Relaxed structures: NpOS

In NpOS, one S atom in 8 was replaced by P or As. All runs used one cell of 24 atoms, in which the atoms and the lattice relaxed.

NpOS (P4/nmm), spin-polarized, relaxed in r2SCAN:
{"group": "P4/nmm", "origin": 2, "cell": {"a": 3.831, "c": 6.662}, "sites": [["Np", "2c", 0.25, 0.25, 0.1949], ["O", "2a", 0.25, 0.75, 0], ["S", "2c", 0.25, 0.25, 0.6368]]}

P substituting for S in NpOS (P4/nmm), 1 in 8, spin-polarized, relaxed in PBEsol:
{"group": "I4mm", "cell": {"a": 7.47, "c": 13.211}, "sites": [["Np", "2a", 0, 0, 0.099], ["Np", "2a", 0, 0, 0.598], ["Np", "4b", 0, 0.5, 0.0978], ["Np", "8c", 0.249, 0.249, 0.4008], ["O", "8d", 0, 0.2495, 0.9996], ["O", "8d", 0, 0.251, 0.5009], ["P", "2a", 0, 0, 0.3165], ["S", "2a", 0, 0, 0.8152], ["S", "4b", 0, 0.5, 0.3152], ["S", "8c", 0.2488, 0.2488, 0.185]]}

As substituting for S in NpOS (P4/nmm), 1 in 8, spin-polarized, relaxed in PBEsol:
{"group": "I4mm", "cell": {"a": 7.486, "c": 13.275}, "sites": [["As", "2a", 0, 0, 0.3131], ["Np", "2a", 0, 0, 0.0954], ["Np", "2a", 0, 0, 0.5971], ["Np", "4b", 0, 0.5, 0.0988], ["Np", "8c", 0.2495, 0.2495, 0.902], ["O", "8d", 0, 0.2497, 0.9998], ["O", "8d", 0, 0.2512, 0.5007], ["S", "2a", 0, 0, 0.8157], ["S", "4b", 0, 0.5, 0.3158], ["S", "8c", 0.2488, 0.2488, 0.185]]}

As substituting for S in NpOS (P4/nmm), 1 in 8, spin-polarized, relaxed in r2SCAN:
{"group": "I4mm", "cell": {"a": 7.645, "c": 13.567}, "sites": [["As", "2a", 0, 0, 0.3201], ["Np", "2a", 0, 0, 0.0935], ["Np", "2a", 0, 0, 0.5994], ["Np", "4b", 0, 0.5, 0.0974], ["Np", "8c", 0.2494, 0.2494, 0.9021], ["O", "8d", 0, 0.2487, 0.9997], ["O", "8d", 0, 0.2496, 0.5007], ["S", "2a", 0, 0, 0.8167], ["S", "4b", 0, 0.5, 0.3189], ["S", "8c", 0.2472, 0.2472, 0.182]]}
